Relaxed structures: BaSrPd4As4

In BaSrPd4As4, one As atom in 12 (site 1 of 2) was replaced by Si, Zn or Sb. All runs used one cell of 30 atoms, in which the atoms and the lattice relaxed.

Si substituting for As (site 1 of 2) in BaSrPd4As4 (C2/m), 1 in 12, relaxed in PBE:
30
Lattice="5.6346 -6.7274 -0.4078 5.6346 6.7274 -0.4078 -2.9495 0 8.4869" pbc="T T T"
Pd 7.998 0 0.468
Pd 2.46 -2.202 0.876
Pd 2.46 2.202 0.876
As 3.666 -4.479 1.245
As 3.666 4.479 1.245
As 3.849 0 1.271
Si 6.209 0 2.14
As 6.178 -4.457 2.199
As 6.178 4.457 2.199
Pd 7.307 -2.115 2.479
Pd 7.307 2.115 2.479
Pd 1.746 0 2.796
Ba 4.134 -2.269 3.85
Ba 4.134 2.269 3.85
Ba -1.438 0 4.238
Pd 6.591 0 4.572
Pd 0.949 -2.241 5.275
Pd 0.949 2.241 5.275
As 2.144 0 5.444
As 2.138 -4.495 5.502
As 2.138 4.495 5.502
As 4.646 0 6.387
As 4.619 -4.509 6.464
As 4.619 4.509 6.464
Pd 5.867 -2.256 6.827
Pd 5.867 2.256 6.827
Pd 0.299 0 7.231
Sr 8.297 0 7.67
Sr 2.697 -2.275 8.074
Sr 2.697 2.275 8.074

Zn substituting for As (site 1 of 2) in BaSrPd4As4 (C2/m), 1 in 12, relaxed in PBE:
30
Lattice="5.6703 -6.7303 -0.4075 5.6703 6.7303 -0.4075 -2.9665 0 8.5066" pbc="T T T"
Sr 0.018 0 0.001
Pd 8.201 0 0.4
Pd 2.451 -2.232 0.886
Pd 2.451 2.232 0.886
As 3.693 -4.486 1.226
As 3.794 0 1.238
As 3.693 4.486 1.226
As 6.175 -4.512 2.197
Zn 6.353 0 2.234
As 6.175 4.512 2.197
Pd 7.454 -2.349 2.478
Pd 7.454 2.349 2.478
Pd 1.746 0 2.782
Ba 9.846 0 3.443
Ba 4.182 -2.226 3.856
Ba 4.182 2.226 3.856
Pd 6.642 0 4.947
Pd 0.933 -2.26 5.255
Pd 0.933 2.26 5.255
As 2.112 0 5.442
As 2.134 -4.499 5.46
As 2.134 4.499 5.46
As 4.65 -4.503 6.467
As 4.596 0 6.458
As 4.65 4.503 6.467
Pd 5.899 -2.264 6.808
Pd 5.899 2.264 6.808
Pd 0.284 0 7.228
Sr 2.698 -2.256 8.093
Sr 2.698 2.256 8.093

Sb substituting for As (site 1 of 2) in BaSrPd4As4 (C2/m), 1 in 12, relaxed in PBE:
30
Lattice="5.6895 -6.7754 -0.4074 5.6895 6.7754 -0.4074 -2.9745 0 8.5327" pbc="T T T"
Sr 0.049 0 0.011
Pd 8.282 0 0.303
Pd 2.487 -2.332 0.751
Pd 2.487 2.332 0.751
As 3.707 -4.536 1.279
As 3.707 4.536 1.279
As 3.579 0 1.359
As 6.23 -4.574 2.088
As 6.23 4.574 2.088
Sb 6.294 0 2.175
Pd 7.457 -2.434 2.562
Pd 7.457 2.434 2.562
Pd 1.626 0 3.138
Ba 9.861 0 3.471
Ba 4.203 -2.26 3.873
Ba 4.203 2.26 3.873
Pd 6.695 0 4.954
Pd 1.019 -2.273 5.069
Pd 1.019 2.273 5.069
As 2.168 -4.512 5.554
As 2.168 4.512 5.554
As 2.111 0 5.66
As 4.741 -4.517 6.393
As 4.637 0 6.43
As 4.741 4.517 6.393
Pd 5.925 -2.246 6.893
Pd 5.925 2.246 6.893
Pd 0.171 0 7.422
Sr 2.699 -2.277 8.095
Sr 2.699 2.277 8.095
